Tetragonal Sr2NiTeO6 from first principles

The starting structure is Materials Project mp-1205327.

Method
VASP relaxed the atoms and the lattice in PBE+U, with PBE PAW potentials (O, Ni_pv, Sr_sv, Te), a 520 eV cutoff, Gaussian smearing of 0.05 eV, U = 6.2 eV on Ni d and 4×4×3 k-points along the computed cell's own vectors. r2SCAN was run once at that geometry, with no U, from the same starting spins. The spins are collinear and spin–orbit coupling is left out, so no moment has an orbital part. An atom's moment is the part within a sphere round it, so the atoms' moments needn't add up to the cell's. In a test, such moments on V to Ni lay typically 0.2 to 0.4 μB from measured ordered moments. In a test, a search of spin orders like the one below ended with antiparallel spins for three in four known antiferromagnets, and with parallel ones for seven in eight ferromagnets.

Computing times, on virtual CPUs of a shared Intel Xeon server
Method | k-points | Work | Runs | Total CPU time
PBE+U (VASP) | 4×4×3 | 1 cell of 20 atoms, relaxed | 8 | 5 h
r2SCAN (VASP) | 4×4×3 | 1 cell of 20 atoms, fixed geometry | 1 | 47 min
A total includes any relaxation, mostly from another method's geometry, and further runs for band edges, spin states, other properties or references, whose cells and meshes can differ.

The PBE+U formation energy is against the pure elements, each relaxed by the same method but with no U on Ni. It includes the fitted corrections of Wang et al. (2021) that the Materials Project uses: −0.687 eV for each O and −2.541 eV for each Ni. In a test on known compounds, such values lay typically 0.05 eV per atom from measured enthalpies, and over 0.18 in one case of ten. It doesn't show whether the crystal is stable against other compounds.

Results
Net spin moment of the 20-atom cell: PBE+U gives 0.00 μB, r2SCAN gives 0.00 μB
Formation energy: PBE+U gives −2.322 eV/atom
Volume: PBE+U gives 12.83 Å³ per atom

In PBE+U the state given has antiparallel spins that cancel, and a gap at the computed k-points. Its spins started with sizes of 3 μB on Ni. The cell was doubled to hold this order. The crystal was first relaxed from a start with parallel spins, and two other patterns of signs were then tried at that geometry. The lower lay 12 meV per atom of Ni below the first state, so it was relaxed in its turn and is the one given. The first had parallel spins, with a net moment of 4.00 μB for this cell. An order that wasn't tried may lie lower. The relaxation kept the symmetry of the atoms and their starting spins. Any distortions of under 0.02 Å were then averaged out.

Structure
The crystal is tetragonal (I4/m). Its 20-atom cell in fractional coordinates:
a, b, c = 5.684, 5.684, 7.941 Å; α, β, γ = 90°, 90°, 88.61°
O 0.26 0.26 0
O 0.74 0.74 0
O 0.4556 0.5444 0.7587
O 0.0444 0.9556 0.7413
O 0.7413 0.2587 0.9556
O 0.7587 0.2413 0.5444
O 0.76 0.76 0.5
O 0.24 0.24 0.5
O 0.9556 0.0444 0.2587
O 0.5444 0.4556 0.2413
O 0.2413 0.7587 0.4556
O 0.2587 0.7413 0.0444
Ni 0 0 0
Ni 0.5 0.5 0.5
Sr 0.5 0 0.75
Sr 0 0.5 0.75
Sr 0 0.5 0.25
Sr 0.5 0 0.25
Te 0.5 0.5 0
Te 0 0 0.5

Spin moments in μB, in the same order of atoms:
PBE+U: 0.01 0.01 0.00 0.00 0.01 −0.01 −0.01 −0.01 0.00 0.00 −0.01 0.01 1.80 −1.80 0.00 0.00 0.00 0.00 0.02 −0.02
r2SCAN: 0.02 0.02 0.00 0.00 0.02 −0.02 −0.02 −0.02 0.00 0.00 −0.02 0.02 1.68 −1.68 0.00 0.00 0.00 0.00 0.02 −0.02